Relaxed structures: ScSbSe2Te

Sheets with different numbers of (0001) layers were taken from layered ScSbSe2Te, stacked as in the bulk. Indices refer to the conventional cell of the ordered crystal (R3m). Each sheet stands free in vacuum, and its atoms and in-plane lattice relaxed.

A sheet of ScSbSe2Te (R3m), 1 layer, relaxed in PBE+D3(BJ) (VASP):
5
Lattice="4.0217 0 0 -2.0109 3.4829 0 0 0 19.8196" pbc="T T F"
Se 2.011 1.161 6.508
Sb 0 2.322 8.027
Te 0 0 10.132
Sc 2.011 1.161 12.07
Se 0 2.322 13.299

A sheet of ScSbSe2Te (R3m), 2 layers, relaxed in PBE+D3(BJ) (VASP):
10
Lattice="4.0208 0 0 -2.0104 3.4821 0 0 0 29.3668" pbc="T T F"
Se 2.01 1.161 6.476
Sb 0 2.321 7.993
Te 0 0 10.102
Sc 2.01 1.161 12.026
Se 0 2.321 13.259
Se 0 0 16.096
Sb 2.01 1.161 17.611
Te 0 2.321 19.714
Sc 0 0 21.651
Se 2.01 1.161 22.881

A sheet of ScSbSe2Te (R3m), 3 layers, relaxed in PBE+D3(BJ) (VASP):
15
Lattice="4.0196 0 0 -2.0098 3.4811 0 0 0 38.914" pbc="T T F"
Se 2.01 1.16 6.459
Sb 0 2.321 7.973
Te 0 0 10.086
Sc 2.01 1.16 12.004
Se 0 2.321 13.244
Se 0 0 16.062
Sb 2.01 1.16 17.574
Te 0 2.321 19.687
Sc 0 0 21.603
Se 2.01 1.16 22.843
Se 0 2.321 25.66
Sb 0 0 27.176
Te 2.01 1.16 29.28
Sc 0 2.321 31.217
Se 0 0 32.447
